Relaxed structures: Fe3CoNi2

The amount of Ru in strained Fe3CoNi2 was varied, by putting it in place of one Fe atom (next to 4 Fe and 8 Ni) in cells of 24 and 12 atoms. In each cell the atoms and the lattice normal to the strained plane relaxed.

Fe3CoNi2 (P4/mmm), under +1% of biaxial strain in the (001) plane, spin-polarized, relaxed in PBE (VASP):
{"group": "P4/mmm", "cell": {"a": 2.542, "c": 10.574}, "sites": [["Co", "1d", 0.5, 0.5, 0.5], ["Fe", "1a", 0, 0, 0], ["Fe", "2g", 0, 0, 0.3345], ["Ni", "2h", 0.5, 0.5, 0.1675]]}

Ru substituting for Fe (next to 4 Fe and 8 Ni) in Fe3CoNi2 (P4/mmm), under +1% of biaxial strain in the (001) plane, 8.33% Ru, spin-polarized, relaxed in PBE (VASP):
{"group": "I4/mmm", "cell": {"a": 5.085, "c": 21.324}, "sites": [["Co", "8f", 0.25, 0.25, 0.25], ["Fe", "2b", 0, 0, 0.5], ["Fe", "4c", 0, 0.5, 0], ["Fe", "4e", 0, 0, 0.168], ["Fe", "4e", 0, 0, 0.3315], ["Fe", "8g", 0, 0.5, 0.1678], ["Ni", "16m", 0.2484, 0.2484, 0.4152], ["Ru", "2a", 0, 0, 0]]}

Ru substituting for Fe (next to 4 Fe and 8 Ni) in Fe3CoNi2 (P4/mmm), under +1% of biaxial strain in the (001) plane, 16.7% Ru, spin-polarized, relaxed in PBE (VASP):
{"group": "I4/mmm", "cell": {"a": 3.595, "c": 21.425}, "sites": [["Co", "4d", 0, 0.5, 0.25], ["Fe", "2b", 0, 0, 0.5], ["Fe", "4e", 0, 0, 0.1693], ["Fe", "4e", 0, 0, 0.3315], ["Ni", "8g", 0, 0.5, 0.0859], ["Ru", "2a", 0, 0, 0]]}
